Orthorhombic Cs2PtSSe from first principles

The starting structure is a calculated one from the Open Quantum Materials Database.

How was it computed?
HSE06: hybrid DFT (our DFT code), gave the structure
SevenNet-0: machine-learned potential, relaxed for itself
PBEsol: plane-wave DFT (our DFT code), relaxed for itself

Computing times, on virtual CPUs of a shared AMD EPYC server
Method | k-points | One run
HSE06 (our DFT code) | 7×7×7 | 52 s on 6 CPUs
HSE06 (VASP) | 3×3×3 | not given
PBEsol (our DFT code) | 7×7×7 | 43 s on 1 CPU
r2SCAN (our DFT code) | 7×7×7 | 76 s on 1 CPU
SCAN (VASP) | 7×7×7 | not given
v2-sregTM (VASP) | 7×7×7 | not given
HISS+SOC (our DFT code) | 4×4×4 | 3.2 min on 4 CPUs
SevenNet-0 | n/a | under 1 s on 1 CPU
One run is the wall time to compute the 5-atom cell from scratch, at fixed geometry with those k-points, plus any analysis of its bands, orbitals and charges, which differs between methods. Semilocal runs correct the energies, forces and stresses of HSE06 (VASP) for a coarse k-mesh, and a single run's time leaves them out.

The formation energy's elemental references include the S8 molecule.

Where are the atoms?
The crystal is orthorhombic (Imm2). Its primitive cell in POSCAR format:
Cs2PtSSe
1.0
-3.7616 0 0
1.8808 5.3149 3.8708
-1.8808 5.3149 -3.8708
S Se Cs Pt
1 1 2 1
Direct
0.2116 0.7116 0.2884
0.8104 0.3104 0.6896
0.9982 0.8063 0.8099
0.9982 0.1901 0.1937
0.5198 0.5198 0.4802

What does the calculation predict?
Property | HSE06 | SevenNet-0 | PBEsol
Formation energy (eV/atom) | −1.044 | −0.898 | −0.945
Mean static permittivity | n/a | n/a | 10.1
Bulk modulus (GPa) | n/a | 30 | 33
Long-wavelength refractive index | n/a | n/a | 2.50
Shear modulus (GPa) | n/a | 14 | 15

What is known of its stability?
At 0 K, PBEsol finds no imaginary vibration at the zone centre.